Orthorhombic Bi2O2ICl from first principles

This crystal was built from BiSCl (Pnma) by replacing 50% of the Cl by I in an ordered pattern, then replacing S by O.

How was it computed?
Structure relaxed by r2SCAN+D3(BJ) in the program VASP. Also run on that structure: the hybrid HSE06@PBE (GPAW). Relaxed separately: PBE+D3(BJ) (VASP) and the machine-learned potential MACE-MPA-0+D3(BJ).

Computing times, on virtual CPUs of a shared server
Method | k-points | One run
r2SCAN+D3(BJ) (VASP) | 4×8×3 | not given
r2SCAN+D3(BJ) (GPAW) | 4×8×3 | 10 min on 8 CPUs
PBE+D3(BJ) (VASP) | 4×8×3 | not given
r2SCAN (GPAW) | 4×8×3 | 9.4 min on 8 CPUs
HSE06@PBE (GPAW) | 2×4×2 | 4.9 min on 6 CPUs
MACE-MPA-0+D3(BJ) | n/a | under 1 s on 1 CPU
One run is the wall time to compute the 12-atom cell from scratch, at fixed geometry with those k-points, plus any analysis of its bands, orbitals and charges, which differs between methods.

Spin-orbit coupling is left out of the properties listed below, though the crystal holds Bi and I. The formation energy's elemental references include the I2 molecule.

What does the calculation predict?
Property | Method and value
Band gap (eV) | r2SCAN+D3(BJ) gives 2.40, HSE06@PBE gives 2.84, PBE+D3(BJ) gives 2.08
Formation energy (eV/atom) | r2SCAN+D3(BJ) gives −1.226, PBE+D3(BJ) gives −1.170, MACE-MPA-0+D3(BJ) gives −1.282
Volume per atom (Å³) | r2SCAN+D3(BJ) gives 22.82, PBE+D3(BJ) gives 22.60, MACE-MPA-0+D3(BJ) gives 22.40
Harmonic-mean electron mass (m_e) | r2SCAN+D3(BJ) gives 0.548, PBE+D3(BJ) gives 0.555

In r2SCAN+D3(BJ) the gap is nearly direct; the valence edge is mainly I p; the conduction edge is mainly Bi p.

What is known of its stability?
At 0 K, MACE-MPA-0+D3(BJ) finds it unstable against strain.

Where are the atoms?
The crystal is orthorhombic, Pmn21 (No. 31), with a = 3.885 Å, b = 7.602 Å, c = 9.273 Å. Its sites are O 2a (0, 0.649, 0.030), 2a (0, 0.120, 0.461); I 2a (0, 0.224, 0.836); Cl 2a (0, 0.711, 0.683); Bi 2a (0, 0.394, 0.409), 2a (0, 0.928, 0.082).